Crystal record: InAlTe2S (Cm)

This crystal was built from InAlS3 (Cmc21) by replacing 66.7% of the S by Te in an ordered pattern.

Method
r2SCAN+D3(BJ): meta-GGA DFT (our DFT code), gave the structure
G0W0@PBE: many-body GW (VASP), at the r2SCAN+D3(BJ) geometry
rVV10: plane-wave DFT (our DFT code), relaxed for itself

Computing times, on virtual CPUs of a shared AMD EPYC server
Method | k-points | One run
r2SCAN+D3(BJ) (our DFT code) | 7×4×7 | 4.3 min on 1 CPU
rVV10 (our DFT code) | 7×4×7 | 2.5 min on 1 CPU
r2SCAN+D3(BJ)-ATM (our DFT code) | 7×4×7 | 2.2 min on 1 CPU
TASK (GPAW) | 7×4×7 | not given
HSE06+D3(BJ) (VASP) | 4×3×4 | not given
G0W0@PBE (VASP) | 4×2×4 | not given
evGW0@r2SCAN (VASP) | 3×2×3 | not given
One run is the wall time to compute the 10-atom cell from scratch, at fixed geometry with those k-points, plus any analysis of its bands, orbitals and charges, which differs between methods.

The G0W0@PBE gap is rough, as its basis and k-mesh aren't fully converged. Spin-orbit coupling is left out of the properties listed below, though the crystal holds Te. The formation energy's elemental references include the S8 molecule.

Structure
The crystal is monoclinic, Cm (No. 8), with a = 21.136 Å, b = 4.070 Å, c = 6.767 Å, β = 94.2°. Its sites are Al 2a (0.6302, 0, 0.420), 2a (0.3877, 0, 0.941); S 2a (0.9253, 0, 0.826), 2a (0.7208, 0, 0.256); Te 2a (0.0633, 0, 0.275), 2a (0.2739, 0, 0.755), 2a (0.6012, 0, 0.783), 2a (0.4020, 0, 0.328); In 2a (0.8289, 0, 0.501), 2a (0.1666, 0, 0.012).

Properties
Method | Band gap (eV) | Formation energy (eV/atom) | Volume per atom (Å³) | Bulk modulus (GPa)
r2SCAN+D3(BJ) | 0.79 | −0.603 | 29.03 | 28
G0W0@PBE | 1.06 | n/a | n/a | n/a
rVV10 | 0.21 | −0.473 | 30.15 | n/a

In r2SCAN+D3(BJ) the gap is indirect; the valence edge is mainly Te p; the conduction edge is mainly In s and Te p. The self-consistent evGW0@r2SCAN in the program VASP gives a band gap of 1.31 eV. The hybrid MN12-SX in the program VASP has no result, as it failed a test of convergence.

Stability
At 0 K, rVV10 finds almost no stiffness against one strain. Its r2SCAN+D3(BJ) energy of mixing from InAlS3 and InAlTe3 in the Cmc21 structure is +58 meV/atom.